Crystal record: Ba2SrZr2TiO9 (P-3m1)

This crystal was derived from Ba3Zr2PbO9 (P-3m1) by replacing 33.3% of the Ba by Sr in an ordered pattern, then replacing Pb by Ti.

Method
We optimised the atoms and lattice with plane-wave HSE06 in VASP, keeping the symmetry. For comparison we relaxed it with r2SCAN (VASP) and the machine-learned potential SevenNet-0.

Computing times, on virtual CPUs of a shared Intel Xeon server
Method | k-points | One run
HSE06 (VASP) | 3×3×2 | 8.1 min on 16 CPUs
r2SCAN (VASP) | 5×5×4 | 4.2 min on 2 CPUs
SCAN (VASP) | 5×5×4 | 11 min on 1 CPU
mTASK (VASP) | 5×5×4 | 41 min on 1 CPU
HSEsol (VASP) | 3×3×2 | 6.8 min on 16 CPUs
G0W0@r2SCAN (VASP) | 3×3×2 | 14 min on 16 CPUs
evGW@r2SCAN (VASP) | 2×2×2 | 8.4 min on 16 CPUs
G0W0+BSE (VASP) | 5×5×3 | 16 min on 16 CPUs
SevenNet-0 | n/a | under 1 s on 1 CPU
One run is the wall time to compute the 15-atom cell from scratch, at fixed geometry with those k-points, plus any analysis of its bands, orbitals and charges, which differs between methods. Semilocal runs correct the energies, forces and stresses of HSE06 (VASP) for a coarse k-mesh, and a single run's time leaves them out. The time of a method with +BSE in its name includes its semilocal bands and screening, but not the run whose gap it borrows.

The HSE06 k-mesh is coarse, which can put its gap about 0.05 eV off.

Structure
data_Ba2SrZr2TiO9
_symmetry_space_group_name_H-M 'P-3m1'
_symmetry_Int_Tables_number 164
_cell_length_a 5.797
_cell_length_b 5.797
_cell_length_c 7.097
_cell_angle_alpha 90
_cell_angle_beta 90
_cell_angle_gamma 120
loop_
_atom_site_label
_atom_site_fract_x
_atom_site_fract_y
_atom_site_fract_z
O1 0 0.5 0
O2 0.3203 0.1601 0.338
Zr1 0.6667 0.3333 0.1723
Sr1 0 0 0
Ba1 0.3333 0.6667 0.3346
Ti1 0 0 0.5

Zr has 6 O at 2.07 to 2.10 Å; Ti has 6 O at 1.98 Å.

Properties
Band gap (eV): HSE06 gives 4.13, r2SCAN gives 3.04
Formation energy (eV/atom): HSE06 gives −3.398, r2SCAN gives −3.573, SevenNet-0 gives −3.212
Volume per atom (Å³): HSE06 gives 13.77, r2SCAN gives 13.91, SevenNet-0 gives 14.37
Bulk modulus (GPa): SevenNet-0 gives 156
Harmonic-mean electron mass (m_e): HSE06 gives 0.605, r2SCAN gives 0.680
Harmonic-mean hole mass (m_e): HSE06 gives 1.18

In HSE06 the gap is indirect; the valence edge is mainly O p; the conduction edge is mainly Ti d and Zr d. evGW@r2SCAN tends to overestimate gaps. The self-consistent evGW@r2SCAN in the program VASP gives a band gap of 5.03 eV. Excitons were added by the Bethe-Salpeter equation (G0W0+BSE, in VASP), on r2SCAN bands moved rigidly to the gap of G0W0@r2SCAN. In tests, such excitons' binding energies lay 10 to 90% above those of published calculations. The ions are held still. In a polar crystal their screening weakens the real binding, at times severalfold if it is well under 1 eV. The equation's k-mesh and limited bands can put its refractive index 5% off, or 10% near the absorption edge. Too narrow a borrowed gap puts the excitons too low by as much, and an index too high. In G0W0+BSE, the lowest direct exciton's binding energy is 0.78 eV, the lowest bright exciton's energy is 4.00 eV and the mean refractive index at 589 nm is 2.22. The binding energy counts from the smallest direct gap, and that exciton is dark or weak.

Stability
At 0 K, SevenNet-0 finds it unstable, with imaginary vibration at the zone centre (down to 89i cm⁻¹).